Crystal record: Y3Sc2In2N7 (I4/mmm)

The starting structure is that of ScN (Fm-3m), with 3/7 of the Sc replaced by Y and 2/7 of the Sc replaced by In in one ordered arrangement.

How was it computed?
We optimised the atoms and lattice with plane-wave HSE06 in our DFT code, keeping the symmetry. For comparison we relaxed it with r2SCAN (our DFT code) and the machine-learned potential SevenNet-l3i5.

Computing times, on virtual CPUs of a shared AMD EPYC server
Method | k-points | One run
HSE06 (our DFT code) | 7×7×7 | 52 s on 8 CPUs
r2SCAN (our DFT code) | 7×7×7 | 73 s on 1 CPU
r2SCAN+D3(BJ) (our DFT code) | 7×7×7 | 32 s on 1 CPU
v2-sregTM (VASP) | 7×7×7 | not given
HSE12s (our DFT code) | 5×5×5 | 40 s on 4 CPUs
SevenNet-l3i5 | n/a | under 1 s on 1 CPU
One run is the wall time to compute the 14-atom cell from scratch, at fixed geometry with those k-points, plus any analysis of its bands, orbitals and charges, which differs between methods. Semilocal runs correct the energies, forces and stresses of HSE12s (our DFT code) for a coarse k-mesh, and a single run's time leaves them out.

Where are the atoms?
The crystal is tetragonal (I4/mmm). Its primitive cell in fractional coordinates:
a, b, c = 3.35, 3.35, 16.544 Å; α, β, γ = 95.81°, 84.19°, 90°
N 0.7109 0.2891 0.5782
N 0.1411 0.8589 0.7177
N 0.5733 0.4267 0.8533
N 0 0 0
N 0.4267 0.5733 0.1467
N 0.8589 0.1411 0.2823
N 0.2891 0.7109 0.4218
Sc 0.6404 0.3596 0.7193
Sc 0.3596 0.6404 0.2807
Y 0.7882 0.2118 0.4236
Y 0.2118 0.7882 0.5764
Y 0.5 0.5 0
In 0.0726 0.9274 0.8548
In 0.9274 0.0726 0.1452

What is known of its stability?
At 0 K, PBEsol in our DFT code finds it unstable against strain.

What does the calculation predict?
Band gap (eV): HSE06 gives 1.32, r2SCAN gives 0.74
Formation energy (eV/atom): HSE06 gives −1.250, r2SCAN gives −1.392, SevenNet-l3i5 gives −1.167
Volume per atom (Å³): HSE06 gives 13.13, r2SCAN gives 13.25, SevenNet-l3i5 gives 13.50
Harmonic-mean electron mass (m_e): r2SCAN gives 0.269

In HSE06 the gap is direct. Local-orbital LDA in the program CP2K disagrees on the band gap, giving 0.21 eV. PBEsol in our DFT code disagrees on the band gap, giving 0.25 eV.